Relaxed structures from a DFT study of Sb on Cu's site in Cu2O (Pn-3m)

They can include metastable forms and reference structures, such as a clean host or a free molecule. Learned potentials proposed many of the starting structures, and made any amorphous part.

A periodic cell (Cu35O18Sb, charge +2), relaxed in r2SCAN:
54
Lattice="0 -4.2466 -8.4931 -8.4931 0 4.2466 -4.2466 8.4931 0" pbc="T T T"
O -3.191 1.099 -7.521
Cu -4.209 -2.131 -6.405
Cu -2.191 0.044 -6.404
Cu -4.211 2.176 -6.44
Cu -6.302 4.261 -6.409
O -5.258 -1.046 -5.376
O -1.158 -1.012 -5.327
O -5.224 3.237 -5.333
O -9.499 3.263 -5.278
Cu -4.255 0.074 -4.33
Cu -10.618 2.21 -4.272
Cu -6.301 2.174 -4.291
Sb -8.469 -4.235 -4.239
Cu -2.14 -2.097 -4.226
Cu -8.466 0.05 -4.237
Cu -2.122 2.12 -4.243
Cu -4.163 4.234 -4.214
Cu -8.416 4.287 -4.213
Cu -6.191 -1.986 -4.113
O -7.379 1.13 -3.242
O -3.25 1.121 -3.21
O -7.381 5.323 -3.122
O -7.224 -2.987 -2.973
Cu -2.295 -0.117 -2.256
Cu -4.349 6.213 -2.23
Cu -4.251 -2.105 -2.106
Cu -6.386 0.048 -2.141
Cu -8.425 2.125 -2.131
Cu -4.306 2.127 -2.107
Cu -6.338 4.233 -2.076
Cu -8.368 -1.944 -1.986
Cu -10.433 4.377 -1.964
O -5.485 7.267 -1.243
O -5.352 -1.037 -1.082
O -9.487 3.122 -1.024
O -5.342 3.133 -0.994
Cu -6.529 6.265 -0.115
Cu -8.564 0.015 -0.014
Cu -4.294 -0.006 -0.01
Cu -2.071 2.058 0.03
Cu -4.239 4.218 -0.023
Cu -10.584 6.357 0.002
Cu -6.418 2.088 0.059
Cu -8.474 4.176 0.085
O -3.19 1.012 1.044
O -7.484 1.005 1.092
O -11.575 5.27 1.094
O -7.47 5.302 1.124
Cu -6.365 4.249 2.119
Cu -6.399 -0.003 2.173
Cu -8.491 2.075 2.191
Cu -10.531 4.21 2.156
Cu -8.495 6.395 2.169
O -9.509 3.164 3.261

A periodic cell (Cu35O18Sb, atomic moments summing to 1.6 μB), relaxed in r2SCAN:
54
Lattice="0 -4.2466 -8.4931 -8.4931 0 4.2466 -4.2466 8.4931 0" pbc="T T T"
O -3.175 1.039 -7.456
Cu -4.217 -2.132 -6.406
Cu -2.152 -0.006 -6.372
Cu -4.224 2.162 -6.43
Cu -6.304 4.245 -6.406
O -5.244 -1.028 -5.375
O -1.127 -1.038 -5.271
O -9.549 3.212 -5.305
O -5.278 3.179 -5.299
Cu -4.244 0.064 -4.298
Cu -6.348 2.129 -4.261
Cu -10.658 2.16 -4.269
Cu -8.468 4.238 -4.261
Sb -8.486 -4.244 -4.246
Cu -2.159 -2.143 -4.239
Cu -8.508 0.036 -4.246
Cu -2.123 2.121 -4.246
Cu -4.208 4.219 -4.242
Cu -6.181 -1.974 -4.126
O -7.409 1.068 -3.215
O -3.237 1.128 -3.2
O -7.435 5.275 -3.175
O -7.195 -2.952 -2.965
Cu -2.303 -0.127 -2.258
Cu -4.365 6.215 -2.277
Cu -6.356 0.036 -2.123
Cu -8.449 2.095 -2.126
Cu -4.287 2.152 -2.118
Cu -6.372 4.21 -2.127
Cu -8.489 6.367 -2.127
Cu -8.37 -1.965 -1.972
Cu -10.433 4.374 -1.987
O -5.533 7.206 -1.28
O -5.293 -1.031 -1.077
O -9.503 3.116 -1.045
O -5.325 3.181 -1.03
Cu -6.549 6.226 -0.124
Cu -8.526 0.029 -0.007
Cu -4.261 0.006 0.01
Cu -6.385 2.117 0.013
Cu -2.073 2.091 0.02
Cu -8.493 4.182 0.048
Cu -4.223 4.214 -0.004
Cu -10.572 6.391 -0.01
O -11.608 5.288 1.021
O -3.181 1.036 1.055
O -7.454 1.066 1.051
O -7.491 5.277 1.121
Cu -6.369 4.246 2.12
Cu -10.582 4.257 2.122
Cu -6.419 0.002 2.15
Cu -8.506 2.083 2.185
Cu -8.517 6.378 2.156
O -9.556 3.212 3.205

A periodic cell (Cu35O18Sb, charge -2), relaxed in r2SCAN:
54
Lattice="0 -4.2466 -8.4931 -8.4931 0 4.2466 -4.2466 8.4931 0" pbc="T T T"
O -3.298 1.01 -7.28
O -3.095 -3.067 -7.157
Cu -3.913 2.839 -6.693
Cu -2.181 -0.062 -6.311
Cu -4.378 -2.171 -6.227
Cu -6.357 4.154 -6.178
O -1.072 -1.092 -5.269
O -5.313 2.906 -5.259
O -9.553 2.992 -5.298
O -5.547 -1.184 -5.222
Cu -8.651 -0.12 -4.367
Cu -4.302 4.147 -4.321
Sb -8.149 -3.881 -4.181
Cu -2.181 -2.132 -4.231
Cu -4.37 -0.112 -4.248
Cu -6.378 1.848 -4.238
Cu -10.654 1.938 -4.202
Cu -8.536 4.135 -4.248
Cu -6.279 -1.983 -3.706
O -3.223 1.052 -3.356
O -7.47 0.761 -3.224
O -7.499 5.26 -3.194
Cu -8.929 -2.316 -2.404
Cu -2.158 0.011 -2.268
Cu -8.433 1.93 -2.201
Cu -4.222 2.117 -2.218
Cu -6.361 4.244 -2.159
Cu -4.326 6.453 -2.241
Cu -4.119 -2.032 -2.059
O -6.952 -2.341 -2.028
Cu -6.197 0.052 -2.039
Cu -10.463 4.451 -1.908
O -9.423 3.08 -1.172
O -5.239 3.209 -1.125
O -5.335 7.526 -1.127
O -5.024 -0.879 -0.908
Cu -10.563 2.084 -0.119
Cu -6.297 2.112 -0.078
Cu -8.401 4.187 -0.103
Cu -6.362 6.373 -0.12
Cu -8.454 -0.001 -0.037
Cu -2.125 2.181 0.021
Cu -4.236 4.229 0.037
Cu -10.533 6.538 0.006
Cu -4.059 0.137 0.222
O -11.806 5.43 0.855
O -7.359 1.066 1
O -7.369 5.28 0.967
Cu -8.602 2.134 1.918
Cu -10.771 4.351 1.919
Cu -6.364 -0.122 2.099
Cu -6.523 4.126 2.128
Cu -8.461 6.289 2.062
O -9.751 3.215 2.921

A periodic cell (Cu35O18Sb, charge -1, atomic moments summing to 0.9 μB), relaxed in r2SCAN:
54
Lattice="0 -4.2466 -8.4931 -8.4931 0 4.2466 -4.2466 8.4931 0" pbc="T T T"
O -3.283 1.028 -7.285
O -3.064 -3.083 -7.207
Cu -3.949 2.837 -6.7
Cu -2.189 -0.057 -6.307
Cu -4.31 -2.159 -6.226
Cu -6.324 4.16 -6.231
O -1.079 -1.099 -5.279
O -9.544 3.015 -5.305
O -5.518 -1.205 -5.234
O -5.311 2.947 -5.249
Cu -8.63 -0.118 -4.361
Cu -4.366 -0.111 -4.253
Cu -4.293 4.154 -4.278
Sb -8.135 -3.943 -4.198
Cu -2.173 -2.133 -4.221
Cu -6.38 1.872 -4.241
Cu -10.646 1.964 -4.206
Cu -8.522 4.136 -4.242
Cu -6.272 -1.969 -3.717
O -3.237 1.06 -3.351
O -7.476 0.793 -3.223
O -7.487 5.255 -3.185
Cu -8.944 -2.286 -2.442
Cu -2.171 0.014 -2.271
Cu -8.447 1.955 -2.195
Cu -4.237 2.127 -2.215
Cu -4.34 6.441 -2.221
O -7.025 -2.372 -2.078
Cu -4.118 -2.043 -2.059
Cu -6.203 0.066 -2.06
Cu -6.355 4.245 -2.134
Cu -10.479 4.454 -1.894
O -9.438 3.094 -1.157
O -5.242 3.203 -1.096
O -5.347 7.539 -1.118
O -5.056 -0.896 -0.931
Cu -10.571 2.086 -0.111
Cu -6.305 2.093 -0.067
Cu -8.405 4.182 -0.079
Cu -6.368 6.375 -0.106
Cu -8.458 -0.018 -0.038
Cu -2.149 2.178 -0.002
Cu -4.248 4.254 0.045
Cu -10.547 6.521 -0.015
Cu -4.053 0.111 0.182
O -11.789 5.43 0.889
O -7.361 1.042 1.01
O -7.363 5.271 0.984
Cu -8.598 2.136 1.909
Cu -10.76 4.346 1.96
Cu -6.357 -0.134 2.088
Cu -6.499 4.116 2.13
Cu -8.46 6.283 2.068
O -9.734 3.196 2.954

A periodic cell (Cu35O18Sb, charge +1, atomic moments summing to 0.8 μB), relaxed in r2SCAN:
54
Lattice="0 -4.2466 -8.4931 -8.4931 0 4.2466 -4.2466 8.4931 0" pbc="T T T"
O -3.192 1.081 -7.508
Cu -4.223 -2.137 -6.396
Cu -2.19 0.033 -6.397
Cu -4.212 2.182 -6.448
Cu -6.299 4.262 -6.4
O -5.261 -1.042 -5.368
O -1.16 -1.015 -5.314
O -5.219 3.232 -5.327
O -9.494 3.256 -5.289
Cu -4.258 0.076 -4.324
Cu -10.604 2.181 -4.276
Cu -6.304 2.174 -4.292
Sb -8.471 -4.234 -4.238
Cu -2.145 -2.108 -4.227
Cu -8.471 0.053 -4.237
Cu -4.157 4.236 -4.221
Cu -8.419 4.277 -4.221
Cu -6.194 -1.988 -4.109
O -7.374 1.125 -3.241
O -3.25 1.127 -3.21
O -7.39 5.316 -3.127
O -7.212 -2.973 -2.952
Cu -2.301 -0.115 -2.256
Cu -4.342 6.211 -2.25
Cu -4.249 -2.106 -2.107
Cu -6.381 0.05 -2.137
Cu -8.424 2.123 -2.135
Cu -4.304 2.131 -2.105
Cu -6.34 4.229 -2.087
Cu -8.371 -1.943 -1.975
Cu -10.424 4.374 -1.967
O -5.493 7.25 -1.268
O -5.339 -1.03 -1.084
O -9.481 3.119 -1.025
O -5.348 3.135 -0.998
Cu -6.523 6.264 -0.119
Cu -8.567 0.017 -0.009
Cu -4.293 -0.001 0.002
Cu -10.614 2.121 0.002
Cu -2.1 2.086 0.034
Cu -4.238 4.211 -0.02
Cu -10.577 6.376 0.003
Cu -6.417 2.085 0.057
Cu -8.469 4.177 0.081
O -7.492 1.014 1.089
O -3.201 1.014 1.059
O -11.567 5.275 1.078
O -7.464 5.3 1.12
Cu -6.364 4.248 2.12
Cu -6.403 -0.001 2.167
Cu -8.497 2.072 2.203
Cu -10.533 4.22 2.151
Cu -8.483 6.399 2.166
O -9.516 3.181 3.254

A periodic cell (Cu35O18Sb, charge -1, atomic moments summing to 0.9 μB), relaxed in r2SCAN:
54
Lattice="0 -4.2466 -8.4931 -8.4931 0 4.2466 -4.2466 8.4931 0" pbc="T T T"
O -3.03 1.07 -7.314
Cu -4.215 -2.121 -6.309
Cu -6.235 -0.058 -6.347
Cu -4.181 2.171 -6.306
Cu -6.316 4.254 -6.349
Cu -2.04 -0.009 -6.222
O -5.291 -1.124 -5.174
O -5.257 3.223 -5.195
O -1.071 -1.044 -5.058
Cu -8.56 4.031 -4.472
Cu -2.278 -2.262 -4.317
Cu -10.456 2.026 -4.285
Cu -4.211 -0.019 -4.15
Cu -8.465 0.071 -4.236
Cu -6.29 2.105 -4.154
Cu -6.389 -2.101 -4.059
Cu -4.278 4.383 -4.13
O -7.65 5.106 -3.338
O -7.562 -3.142 -3.077
O -7.367 1.026 -3.094
O -3.104 1.056 -3.148
Cu -6.462 4.138 -2.264
Cu -4.95 6.303 -2.239
Cu -8.469 2.137 -2.089
Cu -4.134 2.203 -2.147
Cu -8.485 6.29 -2.134
Cu -6.291 -0.048 -2.042
Cu -10.643 4.366 -2.03
Cu -8.504 -2.057 -1.932
Cu -1.774 0.335 -1.877
O -6.577 6.918 -1.58
O -9.544 3.246 -1.056
O -5.184 3.357 -1.145
O -5.228 -1.108 -0.972
Cu -6.212 2.273 -0.065
Cu -2.113 2.269 -0.054
Cu -8.311 4.239 -0.094
Cu -4.169 0.043 0.036
Cu -10.576 2.157 0.032
Cu -4.144 4.345 0.047
Cu -8.462 0.137 0.124
Cu -10.727 6.497 0.068
Cu -5.927 6.67 0.306
O -7.117 5.218 0.907
O -7.257 1.243 1.021
O -3.098 1.153 1.072
O -11.88 5.592 1.216
Cu -8.246 6.232 1.926
Cu -6.204 0.005 1.954
Cu -8.512 2.15 2.164
Cu -10.753 4.474 2.172
O -9.478 7.191 2.888
O -9.58 3.405 3.116
Sb -12.6 8.199 3.839

A periodic cell (Cu35O18Sb, charge -1, atomic moments summing to 0.8 μB), relaxed in r2SCAN:
54
Lattice="0 -4.2466 -8.4931 -8.4931 0 4.2466 -4.2466 8.4931 0" pbc="T T T"
Sb -4.258 4.099 -8.382
O -3.063 1.037 -7.361
Cu -4.112 -2.134 -6.436
Cu -6.232 4.209 -6.417
Cu -2.042 -0.07 -6.335
Cu -6.28 0.017 -6.34
Cu -4.203 1.987 -6.218
O -5.183 -1.086 -5.386
O -9.687 3.297 -5.44
O -1.053 -1.089 -5.178
O -5.34 3.085 -5.209
Cu -8.575 -0.031 -4.373
Cu -4.216 0.001 -4.264
Cu -2.185 2.114 -4.279
Cu -10.736 2.207 -4.331
Cu -8.559 4.235 -4.348
Cu -2.162 -2.199 -4.225
Cu -6.19 -2.018 -4.177
Cu -6.452 2.062 -4.197
Cu -4.259 4.213 -4.243
O -7.535 0.951 -3.223
O -3.223 1.094 -3.171
O -7.508 5.216 -3.213
O -7.176 -2.973 -2.974
Cu -2.269 -0.138 -2.207
Cu -4.407 6.232 -2.249
Cu -6.369 0.017 -2.149
Cu -8.503 2.05 -2.129
Cu -4.237 2.184 -2.111
Cu -6.398 4.211 -2.145
Cu -8.493 6.357 -2.129
Cu -8.349 -2.008 -1.962
Cu -10.419 4.379 -1.971
O -5.627 7.101 -1.204
O -5.232 -0.957 -1.086
O -5.224 3.301 -1.062
O -9.511 3.11 -1.032
Cu -2.039 2.196 -0.116
Cu -6.354 2.268 -0.065
Cu -8.507 0.102 0.028
Cu -4.18 0.087 -0.006
Cu -8.508 4.222 0.031
Cu -4.118 4.255 0.049
Cu -6.646 6.153 -0.038
Cu -10.581 6.498 -0.039
O -11.677 5.391 0.935
O -3.031 1.087 1.014
O -7.509 1.326 0.953
O -7.542 5.218 1.238
Cu -6.452 0.19 1.987
Cu -10.615 4.334 1.99
Cu -8.597 6.409 2.141
Cu -8.572 1.526 2.611
O -9.54 3.228 2.933

A periodic cell (Cu35O18Sb, charge -2), relaxed in r2SCAN:
54
Lattice="0 -4.2466 -8.4931 -8.4931 0 4.2466 -4.2466 8.4931 0" pbc="T T T"
O -3.112 0.906 -7.472
O -3.131 -2.92 -7.22
Cu -2.052 -0.106 -6.376
Cu -4.233 1.958 -6.391
Cu -6.417 4.257 -6.269
Cu -4.411 -2.136 -6.176
O -9.529 2.992 -5.425
O -5.446 2.942 -5.342
O -1.042 -1.137 -5.244
O -5.569 -1.217 -5.088
Cu -4.352 4.145 -4.407
Sb -8.207 -3.796 -4.295
Cu -8.523 -0.075 -4.322
Cu -8.552 4.129 -4.344
Cu -2.206 -2.154 -4.246
Cu -4.371 -0.07 -4.229
Cu -6.486 1.923 -4.22
Cu -11.036 2.524 -4.208
Cu -6.296 -2.001 -3.553
O -3.176 1.059 -3.352
O -7.594 5.277 -3.238
O -7.502 0.874 -3.083
Cu -8.809 -2.452 -2.274
Cu -2.156 -0.044 -2.275
Cu -4.216 2.134 -2.266
Cu -11.094 4.032 -2.288
Cu -6.457 4.248 -2.215
Cu -4.33 6.37 -2.223
Cu -4.115 -1.995 -2.056
Cu -8.529 2.078 -2.131
Cu -6.19 0.104 -1.982
O -6.832 -2.507 -1.88
O -5.282 3.232 -1.218
O -9.6 3.269 -1.228
O -5.361 7.45 -1.119
O -5.019 -0.872 -0.877
Cu -10.613 2.163 -0.156
Cu -6.303 2.133 -0.138
Cu -8.503 4.213 -0.098
Cu -4.182 4.207 -0.107
Cu -6.362 6.286 -0.112
Cu -8.455 -0.009 -0.035
Cu -10.54 6.501 0.012
Cu -2.044 2.312 0.056
Cu -4.063 0.25 0.162
O -11.825 5.36 0.842
O -7.347 1.087 0.949
O -7.338 5.166 0.972
Cu -8.558 2.144 1.941
Cu -10.728 4.335 1.895
Cu -6.319 -0.138 1.963
Cu -8.442 6.22 2.013
Cu -6.478 4.105 2.213
O -9.642 3.312 2.951

A periodic cell (Cu35O18Sb, charge -2), relaxed in r2SCAN:
54
Lattice="0 -4.2466 -8.4931 -8.4931 0 4.2466 -4.2466 8.4931 0" pbc="T T T"
O -3.082 0.886 -7.131
Cu -4.335 -2.073 -6.299
Cu -6.412 0.073 -6.278
Cu -6.431 4.258 -6.239
Cu -1.986 -0.138 -6.089
Cu -4.194 1.929 -6.06
O -5.34 -0.981 -5.2
O -5.338 3.133 -5.194
O -0.919 -1.152 -4.975
Cu -8.729 4.107 -4.416
Cu -10.965 2.069 -4.349
Cu -8.539 -0.014 -4.191
Cu -6.455 2.092 -4.176
Cu -4.258 4.263 -4.199
Cu -2.123 -2.257 -4.076
Cu -6.398 -2.067 -4.146
Cu -4.133 -0.054 -4.143
O -7.639 5.086 -3.304
O -7.494 -3.149 -3.168
O -2.898 0.836 -3.099
O -7.492 1.03 -3.088
Cu -3.966 2.005 -2.167
Cu -6.39 4.165 -2.246
Cu -8.548 6.305 -2.197
Cu -6.343 -0.014 -2.073
Cu -8.538 2.156 -2.06
Cu -10.664 4.352 -2.064
Cu -8.435 -2.141 -1.958
Cu -2.115 -0.579 -2.032
Cu -4.604 6.047 -1.864
O -4.97 3.316 -1.341
O -5.27 -1.091 -1.033
O -9.603 3.257 -1.028
Cu -6.61 6.15 -0.477
Cu -6.075 2.352 -0.261
Cu -4.207 0.017 0.031
Cu -8.343 0.173 0.041
Cu -10.506 2.029 0.039
Sb -4.73 7.841 0.004
Cu -2.16 2.215 0.099
Cu -4.107 4.225 0.075
Cu -8.534 4.281 0.099
Cu -10.675 6.439 0.052
O -7.235 1.475 0.794
O -11.758 5.394 1.123
O -7.412 5.385 1.09
O -3.225 1.139 1.168
Cu -6.436 0.197 1.941
Cu -8.428 2.34 2.007
Cu -8.605 6.408 2.058
Cu -10.655 4.343 2.177
O -8.585 0.378 2.625
O -9.855 7.383 3.003
O -9.601 3.222 3.203

A periodic cell (Cu79O40Sb, charge +2), relaxed in r2SCAN:
120
Lattice="4.2466 8.4931 8.4931 8.4931 -4.2466 8.4931 4.2466 8.4931 -8.4931" pbc="T T T"
Cu 6.375 6.358 -4.247
Cu 4.285 8.486 -4.208
Cu 6.393 10.628 -4.225
O 5.277 5.313 -3.22
O 5.337 9.563 -3.162
Cu 6.336 4.246 -2.16
Cu 2.135 4.264 -2.165
Cu 4.243 6.38 -2.144
Cu 8.456 6.373 -2.126
Cu 6.381 8.492 -2.097
Cu 8.506 10.579 -2.127
Cu 6.367 12.703 -2.13
O 3.216 3.215 -1.121
O 7.423 11.626 -1.077
O 7.422 7.415 -1.032
Cu 6.365 2.132 0.008
Cu 8.436 4.236 -0.018
Cu 4.264 4.264 -0.033
Cu 10.644 6.323 0.022
Cu 6.359 6.354 0.021
Cu 4.245 8.491 0
Cu 8.482 8.489 0.005
Cu 6.363 10.589 0.007
Cu 8.495 12.687 -0.036
Cu 2.287 2.273 0.143
O 9.537 5.264 1.041
O 9.526 9.579 1.04
O 9.525 13.818 0.981
O 5.342 1.079 1.111
O 5.299 5.295 1.075
O 5.295 9.544 1.074
O 1.251 1.251 1.263
Cu 8.502 14.913 2.05
Cu 4.265 2.149 2.149
Cu 6.374 4.246 2.13
Cu 10.667 4.247 2.081
Cu 4.226 6.358 2.118
Cu 8.494 6.351 2.105
Cu 6.356 8.483 2.127
Cu 10.569 8.528 2.12
Cu 8.463 10.62 2.117
Cu 10.577 12.77 2.069
Cu 8.482 2.127 2.156
Cu 2.296 0.145 2.292
Cu 12.86 6.539 2.268
O 11.612 11.698 3.145
O 3.249 -1.1 3.231
O 3.175 3.21 3.185
O 7.434 3.201 3.204
O 11.731 3.215 3.173
O 7.436 7.423 3.165
O 11.608 7.483 3.211
O 7.402 11.647 3.208
Cu 10.652 2.144 4.215
Cu 4.28 4.226 4.231
Cu 6.401 6.352 4.229
Cu 8.471 8.489 4.236
Cu 10.584 10.616 4.218
Cu 8.466 12.736 4.229
Cu 12.675 12.758 4.201
Cu 4.305 -0.028 4.287
Cu 8.508 -0.004 4.254
Cu 6.398 2.118 4.271
Cu 8.513 4.245 4.251
Cu 10.582 6.383 4.258
Cu 12.699 8.515 4.267
Cu 6.332 10.581 4.262
O 5.366 1.037 5.34
O 9.577 1.084 5.27
O 5.376 5.258 5.283
O 9.549 5.309 5.322
O 5.259 9.509 5.309
O 9.547 9.536 5.286
O 13.795 9.536 5.319
O 13.729 13.829 5.259
Cu 4.123 6.201 6.227
Cu 14.687 12.595 6.207
Cu 8.502 10.612 6.334
Cu 8.492 -2.179 6.426
Cu 6.405 -0.038 6.41
Cu 8.523 2.114 6.364
Cu 6.417 4.21 6.368
Cu 10.626 4.247 6.36
Cu 8.499 6.388 6.383
Cu 12.753 6.377 6.374
Cu 6.326 8.488 6.409
Cu 10.608 8.493 6.361
Cu 12.71 10.602 6.357
O 15.74 11.496 7.235
O 7.463 3.156 7.443
O 11.69 3.192 7.417
O 11.682 7.443 7.416
O 11.637 11.676 7.396
O 7.469 -1.08 7.491
O 7.467 7.482 7.45
Cu 14.703 10.471 8.351
Cu 8.499 0.05 8.508
Cu 6.369 2.119 8.484
Cu 10.619 2.149 8.483
Cu 8.504 4.249 8.48
Cu 6.356 6.419 8.461
Cu 10.624 6.383 8.472
Sb 4.253 8.495 8.492
Cu 8.561 8.515 8.511
Cu 12.715 8.478 8.522
O 9.563 5.32 9.522
O 9.556 1.111 9.563
O 13.767 9.526 9.607
Cu 10.61 0.041 10.626
Cu 8.47 2.156 10.612
Cu 10.601 4.243 10.59
Cu 8.526 6.362 10.614
Cu 12.737 6.352 10.634
Cu 14.844 8.468 10.645
Cu 10.641 8.493 10.655
O 11.638 3.166 11.655
O 11.697 7.416 11.707
Cu 10.58 2.107 12.723
Cu 12.695 4.241 12.697
Cu 10.603 6.369 12.736

A periodic cell (Cu79O40Sb, atomic moments summing to 1.6 μB), relaxed in r2SCAN:
120
Lattice="4.2466 8.4931 8.4931 8.4931 -4.2466 8.4931 4.2466 8.4931 -8.4931" pbc="T T T"
Cu 6.376 6.345 -4.242
Cu 4.261 8.472 -4.227
Cu 6.407 10.638 -4.239
O 5.302 5.302 -3.185
O 5.347 9.543 -3.206
Cu 2.134 4.261 -2.153
Cu 6.365 4.245 -2.125
Cu 4.252 6.37 -2.124
Cu 8.461 6.396 -2.104
Cu 6.383 8.491 -2.12
Cu 8.496 10.607 -2.126
Cu 6.365 12.702 -2.138
O 3.245 3.228 -1.129
O 7.434 11.658 -1.062
O 7.417 7.445 -1.025
Cu 4.275 4.271 -0.023
Cu 8.457 4.252 0.005
Cu 10.645 6.347 0.018
Cu 6.36 6.375 0.021
Cu 4.253 8.489 -0.001
Cu 8.491 8.504 0.013
Cu 6.372 10.607 0
Cu 8.507 12.699 0
Cu 2.305 2.279 0.118
O 9.562 13.771 1.049
O 5.326 1.058 1.066
O 5.301 5.318 1.079
O 9.534 5.295 1.067
O 5.304 9.555 1.058
O 9.549 9.574 1.054
O 1.301 1.293 1.287
Cu 4.263 2.129 2.125
Cu 10.655 4.239 2.1
Cu 6.371 4.257 2.126
Cu 4.237 6.378 2.131
Cu 8.493 6.366 2.119
Cu 6.37 8.506 2.117
Cu 10.587 8.51 2.121
Cu 8.488 10.62 2.125
Cu 10.618 12.728 2.118
Cu 8.502 14.895 2.081
Cu 8.468 2.125 2.155
Cu 2.306 0.124 2.275
Cu 12.855 6.521 2.275
O 3.243 -1.13 3.214
O 3.207 3.214 3.179
O 7.424 3.205 3.2
O 11.686 3.173 3.212
O 7.445 7.451 3.164
O 11.602 7.459 3.222
O 7.436 11.678 3.19
O 11.671 11.672 3.187
Cu 6.373 2.126 4.249
Cu 4.289 4.244 4.229
Cu 6.409 6.382 4.228
Cu 8.488 8.497 4.245
Cu 6.364 10.618 4.236
Cu 10.616 10.609 4.247
Cu 8.498 12.741 4.238
Cu 12.711 12.758 4.237
Cu 4.278 -0.026 4.254
Cu 8.486 -0.006 4.253
Cu 10.617 2.119 4.256
Cu 8.505 4.241 4.253
Cu 10.585 6.354 4.267
Cu 12.704 8.493 4.262
O 5.314 1.064 5.304
O 9.543 1.061 5.301
O 5.386 5.281 5.271
O 9.548 5.288 5.333
O 9.573 9.527 5.302
O 13.786 9.528 5.309
O 5.294 9.564 5.28
O 13.742 13.864 5.277
Cu 4.132 6.218 6.216
Cu 14.683 12.613 6.217
Cu 12.77 6.339 6.349
Cu 8.521 10.609 6.336
Cu 8.484 -2.156 6.415
Cu 6.369 0.014 6.375
Cu 8.499 2.124 6.371
Cu 6.403 4.234 6.374
Cu 10.624 4.232 6.376
Cu 8.5 6.373 6.378
Cu 6.333 8.501 6.388
Cu 10.628 8.468 6.368
Cu 12.725 10.605 6.365
O 15.69 11.448 7.207
O 7.426 -1.028 7.444
O 7.447 3.178 7.442
O 11.69 3.181 7.434
O 7.454 7.446 7.424
O 11.703 7.397 7.402
O 11.665 11.675 7.427
Cu 14.681 10.461 8.373
Sb 8.493 -4.245 8.495
Cu 8.48 0.044 8.493
Cu 6.374 2.129 8.494
Cu 10.62 2.131 8.491
Cu 8.508 4.242 8.489
Cu 6.343 6.396 8.476
Cu 10.64 6.354 8.471
Cu 8.535 8.484 8.486
Cu 12.716 8.455 8.505
Cu 10.62 10.61 8.491
O 9.585 5.294 9.531
O 9.556 1.083 9.555
O 13.736 9.507 9.612
Cu 10.626 0.037 10.626
Cu 8.495 2.134 10.619
Cu 10.62 4.235 10.615
Cu 8.531 6.34 10.602
Cu 12.739 6.363 10.616
Cu 10.625 8.486 10.617
Cu 14.847 8.478 10.641
O 11.662 3.176 11.688
O 11.687 7.427 11.677
Cu 10.587 2.104 12.726
Cu 12.724 4.263 12.715
Cu 10.613 6.386 12.734

A periodic cell (Cu79O40Sb, charge -2), relaxed in r2SCAN:
120
Lattice="4.2466 8.4931 8.4931 8.4931 -4.2466 8.4931 4.2466 8.4931 -8.4931" pbc="T T T"
Cu 6.376 6.33 -4.283
Cu 6.459 10.756 -4.199
O 5.283 9.59 -3.304
O 5.277 5.32 -3.202
Cu 8.378 6.411 -2.192
Cu 6.3 8.537 -2.2
Cu 2.051 4.091 -2.061
Cu 6.28 4.216 -2.14
Cu 4.16 6.302 -2.113
Cu 8.427 10.698 -2.138
Cu 6.432 12.784 -2.073
O 7.299 7.443 -1.111
O 3.077 3.021 -0.972
O 7.492 11.76 -0.956
Cu 4.171 4.152 0.009
Cu 8.357 4.16 -0.018
Cu 6.297 6.325 -0.042
Cu 10.499 6.339 -0.037
Cu 4.199 8.399 -0.022
Cu 8.398 8.434 -0.017
Cu 10.578 10.496 0.03
Cu 6.393 10.62 -0.019
Sb 0.329 0.353 0.099
Cu 8.549 12.759 0.173
Cu 2.231 2.295 0.527
O 5.271 5.232 1.033
O 9.416 5.202 1.04
O 5.3 9.503 0.956
O 5.21 1.071 1.116
O 9.49 9.439 1.069
O 9.555 13.78 1.3
Cu 12.26 6.257 1.771
Cu 8.754 15.542 1.8
Cu 8.526 2.111 2.11
Cu 6.382 4.2 2.09
Cu 4.225 6.318 2.1
Cu 8.393 6.294 2.098
Cu 10.577 8.404 2.139
Cu 6.341 8.47 2.071
Cu 8.486 10.566 2.122
Cu 6.362 12.706 2.114
O 1.512 1.932 2.187
Cu 10.554 4.188 2.168
Cu 10.61 12.621 2.221
Cu 4.322 2.248 2.261
Cu 2.259 4.33 2.262
Cu 2.196 0.228 2.397
O 3.216 -1.177 3.103
O 11.629 3.063 3.224
O 7.461 3.167 3.178
O 7.399 7.425 3.155
O 11.694 7.431 3.219
O 11.717 11.511 3.186
O 7.438 11.657 3.173
O 3.419 3.416 3.417
Cu 8.476 -0.093 4.221
Cu 4.204 -0.038 4.174
Cu 6.336 2.149 4.214
Cu 8.565 4.207 4.216
Cu 12.692 4.171 4.244
Cu 4.29 8.503 4.219
Cu 6.379 10.578 4.215
Cu 12.717 12.675 4.193
Cu 10.625 1.992 4.29
Cu 10.651 6.344 4.25
Cu 8.444 8.472 4.255
Cu 12.776 8.473 4.267
Cu 10.592 10.538 4.274
Cu 8.478 12.695 4.275
Cu 6.407 6.491 4.388
Cu 4.442 4.437 4.501
O 5.165 1.146 5.215
O 13.681 13.874 5.198
O 9.543 0.924 5.324
O 9.613 5.251 5.305
O 5.342 9.54 5.301
O 9.504 9.512 5.346
O 13.837 9.552 5.327
O 5.439 5.504 5.597
Cu 8.375 -2.11 6.22
Cu 6.225 0.057 6.237
Cu 12.767 6.385 6.311
Cu 14.713 12.835 6.3
Cu 8.471 1.981 6.374
Cu 10.616 4.145 6.381
Cu 8.555 6.284 6.398
Cu 6.383 8.431 6.429
Cu 10.604 8.465 6.39
Cu 8.409 10.5 6.445
Cu 12.708 10.581 6.356
Cu 4.161 6.504 6.463
Cu 6.426 4.283 6.552
O 7.239 -1.054 7.256
O 11.724 7.422 7.42
O 11.561 11.593 7.383
O 15.782 11.864 7.415
O 7.422 3.029 7.457
O 11.582 3.05 7.503
O 7.474 7.292 7.476
Cu 10.649 6.319 8.431
Cu 8.368 -0.168 8.451
Cu 10.528 1.945 8.539
Cu 8.5 4.112 8.488
Cu 8.487 8.414 8.532
Cu 12.786 8.49 8.475
Cu 10.516 10.561 8.495
Cu 14.806 10.706 8.46
Cu 6.428 6.216 8.61
O 9.598 5.218 9.468
O 13.845 9.556 9.534
O 9.502 0.81 9.561
Cu 8.528 6.276 10.526
Cu 12.742 6.325 10.521
Cu 8.503 1.943 10.604
Cu 10.653 4.203 10.575
Cu 10.578 8.48 10.578
O 11.682 7.397 11.573
O 11.712 3.185 11.674
Cu 10.628 2.133 12.739
Cu 10.575 6.396 12.657
